Crystal record: AuPd2CuSn2 (P3m1)

AuPd2CuSn2 was derived from AuPd2NiSn2 (P3m1; itself made from Pd3AuSn2 by substitution) by replacing Ni by Cu.

We optimised the atoms and lattice with plane-wave r2SCAN in our DFT code, keeping the symmetry. For comparison we relaxed it with the hybrid HSE06 (our DFT code), PBEsol (our DFT code) and the machine-learned potential PET-OMat-S.

Computing times, on virtual CPUs of a shared AMD EPYC server
Method | k-points | One run
r2SCAN (our DFT code) | 9×9×6 | 86 s on 1 CPU
r2SCAN (VASP) | 9×9×6 | not given
PBEsol (our DFT code) | 9×9×6 | 52 s on 1 CPU
r2SCAN (our DFT code, second run) | 9×9×6 | 54 s on 1 CPU
rMS-RPBEl (VASP) | 9×9×6 | not given
HSE06 (our DFT code) | 7×7×5 | 81 s on 4 CPUs
PET-OMat-S | n/a | under 1 s on 1 CPU
One run is the wall time to compute the 6-atom cell from scratch, at fixed geometry with those k-points, plus any analysis of its bands, orbitals and charges, which differs between methods.

HSE06 tends to make a metal's bands too wide and its moments too large, so a GGA is often nearer to measurement. The density of states is a broadened average over interpolated bands, and can be 20% or more from the value at the Fermi level itself.

data_AuPd2CuSn2
_symmetry_space_group_name_H-M 'P3m1'
_symmetry_Int_Tables_number 156
_cell_length_a 4.53
_cell_length_b 4.53
_cell_length_c 5.746
_cell_angle_alpha 90
_cell_angle_beta 90
_cell_angle_gamma 120
loop_
_atom_site_label
_atom_site_fract_x
_atom_site_fract_y
_atom_site_fract_z
Cu1 0 0 0.3237
Pd1 0.6667 0.3333 0.7042
Pd2 0.3333 0.6667 0.9853
Sn1 0.6667 0.3333 0.2051
Sn2 0 0 0.8063
Au1 0.3333 0.6667 0.4755

Property | r2SCAN | HSE06 | PBEsol | PET-OMat-S
Formation energy (eV/atom) | −0.225 | −0.379 | −0.292 | −0.266
Volume per atom (Å³) | 17.02 | 17.03 | 16.66 | 17.61
Density of states at E_F (states/eV per atom) | 0.30 | 0.26 | 0.32 | n/a
Highest phonon at Γ (cm⁻¹) | n/a | 172 | 179 | 161

It has no band gap in r2SCAN. It has none in HSE06 either.

At 0 K, HSE06 finds almost no stiffness against one strain.